Relaxed structures: TaMoSe2Te2

In TaMoSe2Te2, one Te atom in 12 (site 1 of 4) was replaced by As, Br or Sb. All runs used one cell of 36 atoms, in which the atoms and the lattice relaxed.

TaMoSe2Te2 (P3m1), spin-polarized, relaxed in rVV10:
{"group": "P3m1", "cell": {"a": 3.546, "c": 27.207}, "sites": [["Mo", "1a", 0, 0, 0.3627], ["Mo", "1a", 0, 0, 0.8788], ["Se", "1a", 0, 0, 0.0665], ["Se", "1a", 0, 0, 0.1897], ["Se", "1a", 0, 0, 0.6911], ["Se", "1b", "1/3", "2/3", 0.3039], ["Ta", "1b", "1/3", "2/3", 0.1281], ["Ta", "1b", "1/3", "2/3", 0.6309], ["Te", "1a", 0, 0, 0.5596], ["Te", "1b", "1/3", "2/3", 0.4312], ["Te", "1b", "1/3", "2/3", 0.811], ["Te", "1b", "1/3", "2/3", 0.9466]]}

As substituting for Te (site 1 of 4) in TaMoSe2Te2 (P3m1), 1 in 12, spin-polarized, relaxed in rVV10:
{"group": "P31m", "cell": {"a": 6.134, "c": 26.948}, "sites": [["As", "1a", 0, 0, 0.5725], ["Mo", "3c", 0, 0.3239, 0.6345], ["Mo", "3c", 0, 0.3333, 0.122], ["Se", "1a", 0, 0, 0.6955], ["Se", "2b", "1/3", "2/3", 0.6925], ["Se", "3c", 0, 0.3333, 0.9326], ["Se", "3c", 0, 0.3334, 0.8081], ["Se", "3c", 0, 0.3342, 0.3108], ["Ta", "1a", 0, 0, 0.3713], ["Ta", "1a", 0, 0, 0.8704], ["Ta", "2b", "1/3", "2/3", 0.3721], ["Ta", "2b", "1/3", "2/3", 0.8703], ["Te", "1a", 0, 0, 0.0534], ["Te", "1a", 0, 0, 0.1905], ["Te", "2b", "1/3", "2/3", 0.0534], ["Te", "2b", "1/3", "2/3", 0.1904], ["Te", "2b", "1/3", "2/3", 0.5662], ["Te", "3c", 0, 0.3315, 0.444]]}

Br substituting for Te (site 1 of 4) in TaMoSe2Te2 (P3m1), 1 in 12, spin-polarized, relaxed in rVV10:
{"group": "P31m", "cell": {"a": 6.135, "c": 27.023}, "sites": [["Br", "1a", 0, 0, 0.4287], ["Mo", "3c", 0, 0.3333, 0.8775], ["Mo", "3c", 0, 0.3352, 0.3659], ["Se", "1a", 0, 0, 0.3062], ["Se", "2b", "1/3", "2/3", 0.3062], ["Se", "3c", 0, 0.3333, 0.0674], ["Se", "3c", 0, 0.3334, 0.1916], ["Se", "3c", 0, 0.3339, 0.6889], ["Ta", "1a", 0, 0, 0.1293], ["Ta", "1a", 0, 0, 0.6288], ["Ta", "2b", "1/3", "2/3", 0.1293], ["Ta", "2b", "1/3", "2/3", 0.6282], ["Te", "1a", 0, 0, 0.8092], ["Te", "1a", 0, 0, 0.9459], ["Te", "2b", "1/3", "2/3", 0.435], ["Te", "2b", "1/3", "2/3", 0.8093], ["Te", "2b", "1/3", "2/3", 0.9459], ["Te", "3c", 0, 0.3321, 0.5567]]}

Sb substituting for Te (site 1 of 4) in TaMoSe2Te2 (P3m1), 1 in 12, spin-polarized, relaxed in rVV10:
{"group": "P31m", "cell": {"a": 6.143, "c": 27.139}, "sites": [["Mo", "3c", 0, 0.6667, 0.1211], ["Mo", "3c", 0, 0.6684, 0.6384], ["Sb", "1a", 0, 0, 0.5663], ["Se", "1a", 0, 0, 0.6958], ["Se", "2b", "1/3", "2/3", 0.696], ["Se", "3c", 0, 0.6666, 0.933], ["Se", "3c", 0, 0.6667, 0.8096], ["Se", "3c", 0, 0.6668, 0.3092], ["Ta", "1a", 0, 0, 0.3696], ["Ta", "1a", 0, 0, 0.8714], ["Ta", "2b", "1/3", "2/3", 0.3696], ["Ta", "2b", "1/3", "2/3", 0.8713], ["Te", "1a", 0, 0, 0.0531], ["Te", "1a", 0, 0, 0.1891], ["Te", "2b", "1/3", "2/3", 0.0531], ["Te", "2b", "1/3", "2/3", 0.1891], ["Te", "2b", "1/3", "2/3", 0.5693], ["Te", "3c", 0, 0.6668, 0.4413]]}
